Relaxed structures: Hf2Zr2C3

The amount of Cl in Hf2Zr2C3 was varied, by putting it in place of one C atom (site 3 of 3) in cells of 28 and 14 atoms. In each cell the atoms and the lattice relaxed.

Cl substituting for C (site 3 of 3) in Hf2Zr2C3 (R3m), 8.33% Cl, relaxed in PBEsol (VASP):
{"group": "R3m", "cell": {"a": 6.618, "c": 32.192}, "sites": [["C", "3a", 0, 0, 0.0011], ["C", "3a", 0, 0, 0.4978], ["C", "9b", 0.0003, 0.5001, 0.0028], ["C", "9b", 0.001, 0.5005, 0.4989], ["C", "9b", 0.1671, 0.3341, 0.249], ["Cl", "3a", 0, 0, 0.9155], ["Hf", "3a", 0, 0, 0.2094], ["Hf", "3a", 0, 0, 0.6234], ["Hf", "9b", 0.0232, 0.5116, 0.2058], ["Hf", "9b", 0.1773, 0.3545, 0.9599], ["Zr", "3a", 0, 0, 0.3731], ["Zr", "3a", 0, 0, 0.795], ["Zr", "9b", 0.0068, 0.5034, 0.794], ["Zr", "9b", 0.1675, 0.3351, 0.7045]]}

Cl substituting for C (site 3 of 3) in Hf2Zr2C3 (R3m), 16.7% Cl, relaxed in PBEsol (VASP):
14
Lattice="3.2985 0 0 1.6493 2.8566 0 -1.6493 -0.9522 22.5351" pbc="T T T"
Hf 3.299 1.904 0.68
Cl 0 0 2.936
Hf 1.649 0.952 4.957
C 3.299 1.904 6.068
Zr 0 0 7.365
Zr 3.299 1.904 10.23
C 1.649 0.952 11.379
Hf 0 0 12.808
C 1.649 0.952 14.106
Hf 3.299 1.904 15.36
C 0 0 16.773
Zr 1.649 0.952 17.945
Zr 0 0 20.781
C 3.299 1.904 22.102
